Relaxed structures: WMo3S2Se6

One point defect at a time was put into WMo3S2Se6: Se vacancy (site 2 of 6); Mo vacancy (site 3 of 3). The perfect cell has 24 atoms. Its lattice was held, and the atoms relaxed.

A neutral Se vacancy (site 2 of 6) in WMo3S2Se6 (Pm), 24-atom cell, relaxed in r2SCAN+rVV10:
23
Lattice="5.6586 -3.2699 0.0006 -5.6586 -3.2699 -0.0006 -0.0015 3.2699 -13.0041" pbc="T T T"
Se 0.922 -1.636 -11.432
Se 0.922 1.636 -11.432
S -1.915 0 -11.241
S 3.742 0 -11.242
Mo -0.974 -1.636 -9.735
W -3.788 0 -9.739
W 1.869 0 -9.741
Mo -0.974 1.636 -9.735
S -4.735 -1.636 -8.238
S 0.924 -1.634 -8.238
Se -1.915 -3.27 -8.038
Se -1.908 0 -8.039
Se 1.913 -3.27 -4.93
Se -0.917 -1.629 -4.929
Se 4.742 -1.641 -4.929
Mo 0.995 -4.953 -3.256
Mo -1.916 -3.27 -3.262
Mo 3.797 -3.27 -3.272
Mo 0.995 -1.587 -3.256
Se -0.908 -4.877 -1.613
Se -3.745 -3.27 -1.575
Se 1.881 -3.27 -1.614
Se -0.908 -1.663 -1.613

A neutral Se vacancy (site 2 of 6) in WMo3S2Se6 (Pm), 24-atom cell, relaxed in rVV10:
23
Lattice="5.7431 -3.3179 0.0002 -5.7431 -3.3179 -0.0002 -0.0008 3.3179 -13.0364" pbc="T T T"
Se 0.935 -1.66 -11.488
Se 0.935 1.66 -11.488
S -1.943 0 -11.283
S 3.798 0 -11.284
Mo -0.988 -1.66 -9.759
W -3.843 0 -9.762
W 1.898 0 -9.764
Mo -0.988 1.66 -9.759
S -4.805 -1.66 -8.242
S 0.938 -1.658 -8.242
Se -1.943 -3.318 -8.028
Se -1.934 0 -8.031
Se 1.939 -3.318 -4.973
Se -0.929 -1.654 -4.971
Se 4.814 -1.664 -4.97
Mo 1.012 -5.029 -3.267
Mo -1.948 -3.318 -3.273
Mo 3.854 -3.318 -3.286
Mo 1.012 -1.607 -3.267
Se -0.922 -4.951 -1.595
Se -3.799 -3.318 -1.551
Se 1.912 -3.318 -1.596
Se -0.922 -1.685 -1.595

A neutral Mo vacancy (site 3 of 3) in WMo3S2Se6 (Pm), 24-atom cell, relaxed in r2SCAN+rVV10 (doubtful: the cell, or its vacuum, may be too small for this result):
23
Lattice="5.6586 -3.2699 0.0006 -5.6586 -3.2699 -0.0006 -0.0015 3.2699 -13.0041" pbc="T T T"
Se 1.299 1.635 -11.66
Se 1.01 -1.635 -11.423
S 3.865 -0.05 -11.119
S -1.794 0.05 -11.12
Mo -0.974 -1.635 -9.825
W -3.783 -0.097 -9.744
W 1.876 0.097 -9.743
S 0.616 1.635 -8.539
S 0.957 -1.635 -8.307
Se -2.061 -3.001 -7.96
Se -2.061 -0.269 -7.96
Se 1.887 -3.268 -4.912
Se -0.918 -1.635 -4.899
Se 4.719 -1.635 -4.918
Se 1.887 -0.002 -4.912
Mo 0.944 -4.905 -3.246
Mo -1.877 -3.269 -3.246
Mo 3.782 -3.271 -3.245
Mo 0.957 -1.635 -3.229
Se -0.942 -4.905 -1.567
Se -3.759 -3.258 -1.579
Se 1.9 -3.282 -1.578
Se -0.938 -1.635 -1.565

A neutral Mo vacancy (site 3 of 3) in WMo3S2Se6 (Pm), 24-atom cell, relaxed in rVV10 (doubtful: the cell, or its vacuum, may be too small for this result):
23
Lattice="5.7431 -3.3179 0.0002 -5.7431 -3.3179 -0.0002 -0.0008 3.3179 -13.0364" pbc="T T T"
Se 1.312 1.659 -11.706
Se 1.009 -1.659 -11.47
S -1.838 0.044 -11.167
S 3.905 -0.044 -11.166
Mo -1.004 -1.659 -9.844
W -3.84 -0.09 -9.751
W 1.903 0.09 -9.75
S 0.63 1.659 -8.532
S 0.949 -1.659 -8.303
Se -2.081 -3.103 -7.962
Se -2.081 -0.215 -7.962
Se 1.92 -3.315 -4.955
Se 4.797 -1.659 -4.962
Se 1.92 -0.002 -4.955
Se -0.923 -1.659 -4.94
Mo 0.964 -4.977 -3.26
Mo -1.898 -3.317 -3.258
Mo 3.845 -3.319 -3.258
Mo 0.978 -1.659 -3.24
Se -3.808 -3.305 -1.561
Se 1.935 -3.331 -1.561
Se -0.949 -4.977 -1.549
Se -0.945 -1.659 -1.545
